Computed properties of W2Al3C5 (R-3m)

This crystal was built from W2Ti3C5 (R-3m; itself made from TiC by substitution) by replacing Ti by Al.

How was it computed?
The geometry is from r2SCAN (VASP, 520 eV cutoff) under symmetry constraints. Single-point runs followed with RPA@r2SCAN (VASP). Values from PBEsol (VASP) follow a separate relaxation.

Computing times, on virtual CPUs of a shared Intel Xeon server
Method | k-points | One run
r2SCAN (VASP) | 12×12×12 | 6.1 min on 4 CPUs
PBEsol (VASP) | 12×12×12 | 2.5 min on 4 CPUs
RPA@r2SCAN (VASP) | n/a | 2.1 h on 16 CPUs
One run is the wall time to compute the 10-atom cell from scratch, at fixed geometry with those k-points, plus any analysis of its bands, orbitals and charges, which differs between methods. The RPA's time for a cell covers about twenty starts of its program, on the primitive cell and several k-meshes, which count as one run.

The formation energy's elemental references include diamond-cubic C. The RPA's numerical error is about 5 meV per atom in a crystal with a clear gap and 15 in one without, or at times three times that, so it doesn't resolve smaller differences. The density of states is a broadened average over interpolated bands, and can be 20% or more from the value at the Fermi level itself.

Where are the atoms?
data_W2Al3C5
_symmetry_space_group_name_H-M 'R-3m'
_symmetry_Int_Tables_number 166
_cell_length_a 3.022
_cell_length_b 3.022
_cell_length_c 37.975
_cell_angle_alpha 90
_cell_angle_beta 90
_cell_angle_gamma 120
loop_
_atom_site_label
_atom_site_fract_x
_atom_site_fract_y
_atom_site_fract_z
C1 0 0 0.5
C2 0 0 0.1002
C3 0 0 0.2999
Al1 0 0 0.3958
Al2 0 0 0
W1 0 0 0.1997

What does the calculation predict?
Property | r2SCAN | PBEsol | RPA@r2SCAN
Formation energy (eV/atom) | 0.203 | 0.244 | 0.210
Volume per atom (Å³) | 10.01 | 9.93 | n/a
Density of states at E_F (states/eV per atom) | 0.32 | 0.36 | n/a

It has no band gap in r2SCAN, and the states at the Fermi level are mainly W d and C p.

What is known of its stability?
At 0 K, the machine-learned potential PET-OMat-S finds no imaginary vibration in a supercell of 40 atoms. In r2SCAN it is unstable against its elements.